Crystal record: GaB7N4Sb4 (Pmm2)

GaB7N4Sb4 was modelled from AlB7N4P4 (Pmm2; itself made from BN by substitution) by replacing Al by Ga, then replacing P by Sb.

How was it computed?
VASP relaxed the cell in rev-vdW-DF2, with PBE PAW potentials (B, N, Ga_d, Sb), a 520 eV cutoff, Gaussian smearing of 0.1 eV.

Computing times, on virtual CPUs of a shared server
Method | k-points | One run
rev-vdW-DF2 (VASP) | 6×5×7 | 2.6 min on 12 CPUs
One run is the wall time to compute the 16-atom cell from scratch, at fixed geometry with those k-points, plus any analysis of its bands, orbitals and charges, which differs between methods.

An atom moved by 1.6 Å as the cell relaxed, so its bonds may not be those that it was built with. The cell's proportions changed by 24% as it relaxed. A machine-learned potential finds that this structure, once disturbed, distorts and gains at least 182 meV per atom. The density of states is a broadened average over interpolated bands, and can be 20% or more from the value at the Fermi level itself.

What does the calculation predict?
Method | Formation energy (eV/atom) | Volume per atom (Å³) | Density of states within 0.4 eV of E_F (states/eV per atom)
rev-vdW-DF2 | 0.242 | 16.80 | 0.28

It has no band gap in rev-vdW-DF2, and the states at the Fermi level are mainly Sb p and B p.

What is known of its stability?
In rev-vdW-DF2 it is unstable against its elements.

Where are the atoms?
data_GaB7N4Sb4
_symmetry_space_group_name_H-M 'Pmm2'
_symmetry_Int_Tables_number 25
_cell_length_a 6.412
_cell_length_b 7.068
_cell_length_c 5.93
_cell_angle_alpha 90
_cell_angle_beta 90
_cell_angle_gamma 90
loop_
_atom_site_label
_atom_site_fract_x
_atom_site_fract_y
_atom_site_fract_z
B1 0 0.1805 0.8717
B2 0.5 0.1699 0.2719
B3 0 0.5 0.3694
B4 0.5 0.5 0.4894
B5 0 0 0.2486
N1 0.5 0.3261 0.3806
N2 0.5 0 0.1619
N3 0 0 0.9983
Ga1 0.5 0 0.8001
Sb1 0.5 0.5 0.8779
Sb2 0 0.5 0.0014
Sb3 0 0.225 0.5023